Relaxed structures: Si3C

Films of Si3C with (11-20) faces were cut to different thicknesses. Each has the bulk's composition, and bare surfaces. The in-plane lattice was held at the bulk's, and all atoms relaxed.

The (11-20) surface of Si3C (P3m1), 5.1 Å film, relaxed in r2SCAN (VASP):
12
Lattice="5.8638 0 0 0 5.8965 0 0 0 16.3703" pbc="T T F"
Si 5.439 5.145 6.03
Si 0.661 3.178 6.61
C 2.436 3.033 6.73
Si 3.327 4.611 6.937
Si 5.387 1.834 8.185
Si 2.994 1.924 8.185
Si 0.593 5.587 8.185
C 2.481 5.893 8.185
Si 3.327 4.611 9.434
C 2.436 3.033 9.641
Si 0.661 3.178 9.761
Si 5.439 5.145 10.341

The (11-20) surface of Si3C (P3m1), 5.1 Å film, relaxed in PBEsol (Quantum ESPRESSO):
12
Lattice="5.9095 0 0 0 5.8173 0 0 0 16.3703" pbc="T T F"
Si 5.476 5.127 6.017
Si 0.668 3.155 6.636
C 2.452 2.981 6.719
Si 3.368 4.547 6.945
Si 5.408 1.773 8.185
Si 2.994 1.891 8.185
Si 0.625 5.446 8.185
C 2.502 5.809 8.185
Si 3.368 4.547 9.425
C 2.452 2.981 9.652
Si 0.668 3.155 9.734
Si 5.476 5.127 10.353

The (11-20) surface of Si3C (P3m1), 6.7 Å film, relaxed in r2SCAN (VASP):
16
Lattice="5.8638 0 0 0 5.8965 0 0 0 18.0555" pbc="T T F"
Si 5.441 5.078 5.815
Si 0.623 3.252 6.723
C 2.419 3.13 6.945
Si 3.385 4.663 6.958
Si 0.594 5.68 7.922
C 2.512 5.886 8.116
Si 5.443 1.848 8.208
Si 3.038 1.911 8.219
Si 5.443 4.796 9.847
Si 3.038 4.86 9.837
C 2.512 2.938 9.94
Si 0.594 2.732 10.133
C 2.419 0.182 11.11
Si 3.385 1.715 11.098
Si 0.623 0.303 11.332
Si 5.441 2.13 12.24

The (11-20) surface of Si3C (P3m1), 8.4 Å film, relaxed in r2SCAN (VASP):
20
Lattice="5.8638 0 0 0 5.8965 0 0 0 19.7407" pbc="T T F"
Si 5.44 5.149 5.864
Si 0.648 3.28 6.639
C 2.428 3.149 6.919
Si 3.4 4.674 7.01
Si 5.418 1.852 8.023
Si 0.609 5.705 7.969
C 2.526 0.005 8.22
Si 3.046 1.942 8.227
Si 0.58 2.775 9.87
C 2.512 2.855 9.87
Si 5.463 4.837 9.87
Si 3.051 4.852 9.87
C 2.526 0.005 11.521
Si 3.046 1.942 11.514
Si 5.418 1.852 11.718
Si 0.609 5.705 11.772
Si 3.4 4.674 12.731
C 2.428 3.149 12.822
Si 0.648 3.28 13.102
Si 5.44 5.149 13.877

The (11-20) surface of Si3C (P3m1), 10.1 Å film, relaxed in r2SCAN (VASP):
24
Lattice="5.8638 0 0 0 5.8965 0 0 0 21.4259" pbc="T T F"
Si 5.446 5.134 5.77
Si 0.653 3.307 6.659
C 2.432 3.169 6.985
Si 3.429 4.689 7.024
Si 0.63 5.731 7.864
Si 5.43 1.867 8.054
C 2.529 0.02 8.219
Si 3.054 1.948 8.275
Si 5.438 4.845 9.703
Si 0.577 2.813 9.89
C 2.512 2.888 9.946
Si 3.053 4.865 9.878
Si 3.053 1.917 11.548
Si 0.577 5.762 11.536
C 2.512 5.836 11.48
Si 5.438 1.897 11.723
C 2.529 2.968 13.207
Si 3.054 4.896 13.15
Si 5.43 4.815 13.372
Si 0.63 2.782 13.561
C 2.432 0.22 14.441
Si 3.429 1.741 14.402
Si 0.653 0.358 14.767
Si 5.446 2.186 15.655
